Relaxed structures: W4Se5Te3

Biaxial strain was applied to W4Se5Te3 in the (100) plane. Positive strain is tensile. Indices refer to the conventional cell of the ordered crystal (Cm). On the hexagonal axes of the simpler crystal in which Se and Te aren't told apart, (100) is of the type {0001}. The atoms and the rest of the lattice relaxed, so that the only stress is the imposed one.

W4Se5Te3 (Cm), -0.8% biaxial strain in the (100) plane, relaxed in PBE+D3(BJ):
{"group": "Cm", "cell": {"a": 27.118, "b": 3.332, "c": 5.766, "beta": 102.25}, "sites": [["Se", "2a", 0.19, 0.5, 0.0226], ["Se", "2a", 0.3115, 0, 0.9799], ["Se", "2a", 0.3118, 0.5, 0.4776], ["Se", "2a", 0.4373, 0.5, 0.6043], ["Se", "2a", 0.4375, 0, 0.1041], ["Te", "2a", 0.0544, 0.5, 0.8866], ["Te", "2a", 0.0561, 0, 0.3903], ["Te", "2a", 0.198, 0, 0.5314], ["W", "2a", 0.1271, 0.5, 0.2885], ["W", "2a", 0.1272, 0, 0.7985], ["W", "2a", 0.3744, 0, 0.7084], ["W", "2a", 0.3747, 0.5, 0.2078]]}

W4Se5Te3 (Cm), +0.8% biaxial strain in the (100) plane, relaxed in PBE+D3(BJ):
{"group": "Cm", "cell": {"a": 26.966, "b": 3.386, "c": 5.859, "beta": 102.53}, "sites": [["Se", "2a", 0.1898, 0.5, 0.0223], ["Se", "2a", 0.3118, 0, 0.9801], ["Se", "2a", 0.312, 0.5, 0.4779], ["Se", "2a", 0.4369, 0.5, 0.6039], ["Se", "2a", 0.4371, 0, 0.1038], ["Te", "2a", 0.0547, 0.5, 0.8867], ["Te", "2a", 0.0567, 0, 0.391], ["Te", "2a", 0.1976, 0, 0.5311], ["W", "2a", 0.1271, 0.5, 0.2875], ["W", "2a", 0.1272, 0, 0.7996], ["W", "2a", 0.3744, 0, 0.7084], ["W", "2a", 0.3746, 0.5, 0.2078]]}

W4Se5Te3 (Cm), +1.6% biaxial strain in the (100) plane, relaxed in PBE+D3(BJ):
{"group": "Cm", "cell": {"a": 26.894, "b": 3.413, "c": 5.906, "beta": 102.66}, "sites": [["Se", "2a", 0.1896, 0.5, 0.0221], ["Se", "2a", 0.312, 0, 0.9802], ["Se", "2a", 0.3121, 0.5, 0.478], ["Se", "2a", 0.4368, 0.5, 0.6038], ["Se", "2a", 0.437, 0, 0.1036], ["Te", "2a", 0.0549, 0.5, 0.8867], ["Te", "2a", 0.057, 0, 0.3914], ["Te", "2a", 0.1973, 0, 0.5309], ["W", "2a", 0.1271, 0.5, 0.287], ["W", "2a", 0.1272, 0, 0.8001], ["W", "2a", 0.3744, 0, 0.7083], ["W", "2a", 0.3746, 0.5, 0.2078]]}

W4Se5Te3 (Cm), +1.6% biaxial strain in the (100) plane, other dimensions held, relaxed in PBE+D3(BJ):
{"group": "Cm", "cell": {"a": 27.061, "b": 3.413, "c": 5.906, "beta": 102.58}, "sites": [["Se", "2a", 0.1892, 0.5, 0.0216], ["Se", "2a", 0.3124, 0, 0.9805], ["Se", "2a", 0.3125, 0.5, 0.4785], ["Se", "2a", 0.4365, 0.5, 0.6034], ["Se", "2a", 0.4366, 0, 0.1033], ["Te", "2a", 0.0552, 0.5, 0.8872], ["Te", "2a", 0.0574, 0, 0.3917], ["Te", "2a", 0.1969, 0, 0.5305], ["W", "2a", 0.1271, 0.5, 0.2871], ["W", "2a", 0.1272, 0, 0.7999], ["W", "2a", 0.3744, 0, 0.7083], ["W", "2a", 0.3746, 0.5, 0.2078]]}
